Relaxed structures: FePd

In FePd at 1.5 GPa, every Pd atom was replaced by Mn, Ni or Pt. Each began in the structure of FePd, and the atoms and the lattice relaxed at 1.5 GPa within its symmetry.

FePd (P4/mmm), at 1.5 GPa, spin-polarized, relaxed in r2SCAN (our DFT code):
{"group": "P4/mmm", "cell": {"a": 2.702, "c": 3.724}, "sites": [["Fe", "1a", 0, 0, 0], ["Pd", "1d", 0.5, 0.5, 0.5]]}

FePd (P4/mmm), at 1.5 GPa, spin-polarized, relaxed in LDA (VASP):
{"group": "P4/mmm", "cell": {"a": 2.629, "c": 3.669}, "sites": [["Fe", "1a", 0, 0, 0], ["Pd", "1d", 0.5, 0.5, 0.5]]}

FeNi (P4/mmm), at 1.5 GPa, spin-polarized, relaxed in r2SCAN (our DFT code):
{"group": "P4/mmm", "cell": {"a": 2.509, "c": 3.521}, "sites": [["Fe", "1a", 0, 0, 0], ["Ni", "1d", 0.5, 0.5, 0.5]]}

FeNi (P4/mmm), at 1.5 GPa, spin-polarized, relaxed in LDA (VASP):
{"group": "P4/mmm", "cell": {"a": 2.416, "c": 3.514}, "sites": [["Fe", "1a", 0, 0, 0], ["Ni", "1d", 0.5, 0.5, 0.5]]}

FePt (P4/mmm), at 1.5 GPa, spin-polarized, relaxed in r2SCAN (our DFT code):
{"group": "P4/mmm", "cell": {"a": 2.724, "c": 3.721}, "sites": [["Fe", "1a", 0, 0, 0], ["Pt", "1d", 0.5, 0.5, 0.5]]}

FePt (P4/mmm), at 1.5 GPa, spin-polarized, relaxed in PBEsol (our DFT code):
{"group": "P4/mmm", "cell": {"a": 2.683, "c": 3.705}, "sites": [["Fe", "1a", 0, 0, 0], ["Pt", "1d", 0.5, 0.5, 0.5]]}

FePt (P4/mmm), at 1.5 GPa, spin-polarized, relaxed in LDA (VASP):
{"group": "P4/mmm", "cell": {"a": 2.662, "c": 3.67}, "sites": [["Fe", "1a", 0, 0, 0], ["Pt", "1d", 0.5, 0.5, 0.5]]}
